Relaxed structures: Pd5Mn2Sb

In Pd5Mn2Sb, every Pd atom was replaced by Ni, Zn, Ag or Au. Each began in the structure of Pd5Mn2Sb, and the atoms and the lattice relaxed within its symmetry.

Pd5Mn2Sb (I4/mmm), spin-polarized, relaxed in r2SCAN:
{"group": "I4/mmm", "cell": {"a": 4.01, "c": 15.403}, "sites": [["Mn", "4e", 0, 0, 0.2484], ["Pd", "2a", 0, 0, 0], ["Pd", "8g", 0, 0.5, 0.133], ["Sb", "2b", 0, 0, 0.5]]}

Pd5Mn2Sb (I4/mmm), spin-polarized, relaxed in PBEsol:
{"group": "I4/mmm", "cell": {"a": 3.936, "c": 15.364}, "sites": [["Mn", "4e", 0, 0, 0.2484], ["Pd", "2a", 0, 0, 0], ["Pd", "8g", 0, 0.5, 0.1338], ["Sb", "2b", 0, 0, 0.5]]}

Ni5Mn2Sb (I4/mmm), spin-polarized, relaxed in PBEsol:
{"group": "I4/mmm", "cell": {"a": 3.612, "c": 14.421}, "sites": [["Mn", "4e", 0, 0, 0.2477], ["Ni", "2a", 0, 0, 0], ["Ni", "8g", 0, 0.5, 0.1307], ["Sb", "2b", 0, 0, 0.5]]}

Zn5Mn2Sb (I4mm), spin-polarized, not the ground state, relaxed in PBEsol:
{"group": "I4mm", "cell": {"a": 3.933, "c": 15.999}, "sites": [["Mn", "2a", 0, 0, 0.2502], ["Mn", "2a", 0, 0, 0.7542], ["Sb", "2a", 0, 0, 0.5094], ["Zn", "2a", 0, 0, 0.9785], ["Zn", "4b", 0, 0.5, 0.1448], ["Zn", "4b", 0, 0.5, 0.3591]]}

Ag5Mn2Sb (started in I4mm), spin-polarized, relaxed in PBEsol:
{"group": "I4/mmm", "cell": {"a": 4.064, "c": 16.531}, "sites": [["Ag", "2a", 0, 0, 0], ["Ag", "8g", 0, 0.5, 0.1353], ["Mn", "4e", 0, 0, 0.2503], ["Sb", "2b", 0, 0, 0.5]]}

Au5Mn2Sb (I4/mmm), spin-polarized, relaxed in PBEsol:
{"group": "I4/mmm", "cell": {"a": 4.113, "c": 16.301}, "sites": [["Au", "2a", 0, 0, 0], ["Au", "8g", 0, 0.5, 0.1398], ["Mn", "4e", 0, 0, 0.2498], ["Sb", "2b", 0, 0, 0.5]]}

Ag5Mn2Sb (I4/mmm), held on the lattice of Pd5Mn2Sb, spin-polarized, relaxed in r2SCAN:
{"group": "I4/mmm", "cell": {"a": 4.01, "c": 15.413}, "sites": [["Ag", "2a", 0, 0, 0], ["Ag", "8g", 0, 0.5, 0.1332], ["Mn", "4e", 0, 0, 0.2501], ["Sb", "2b", 0, 0, 0.5]]}

Ag5Mn2Sb (I4/mmm), held on the lattice of Pd5Mn2Sb, spin-polarized, relaxed in PBEsol:
{"group": "I4/mmm", "cell": {"a": 3.937, "c": 15.356}, "sites": [["Ag", "2a", 0, 0, 0], ["Ag", "8g", 0, 0.5, 0.1343], ["Mn", "4e", 0, 0, 0.2501], ["Sb", "2b", 0, 0, 0.5]]}
